Relaxed structures: PbTi2SnO6

Hydrostatic pressure was applied to PbTi2SnO6. The atoms and the lattice relaxed at each pressure.

PbTi2SnO6 (P4/mmm), at 1.5 GPa, relaxed in PBEsol (Quantum ESPRESSO):
{"group": "P4/mmm", "cell": {"a": 3.9, "c": 7.8}, "sites": [["O", "1c", 0.5, 0.5, 0], ["O", "1d", 0.5, 0.5, 0.5], ["O", "4i", 0, 0.5, 0.2523], ["Pb", "1a", 0, 0, 0], ["Sn", "1b", 0, 0, 0.5], ["Ti", "2h", 0.5, 0.5, 0.2512]]}

PbTi2SnO6 (P4/mmm), at 4.5 GPa, relaxed in PBEsol (Quantum ESPRESSO):
{"group": "P4/mmm", "cell": {"a": 3.881, "c": 7.761}, "sites": [["O", "1c", 0.5, 0.5, 0], ["O", "1d", 0.5, 0.5, 0.5], ["O", "4i", 0, 0.5, 0.2524], ["Pb", "1a", 0, 0, 0], ["Sn", "1b", 0, 0, 0.5], ["Ti", "2h", 0.5, 0.5, 0.2512]]}
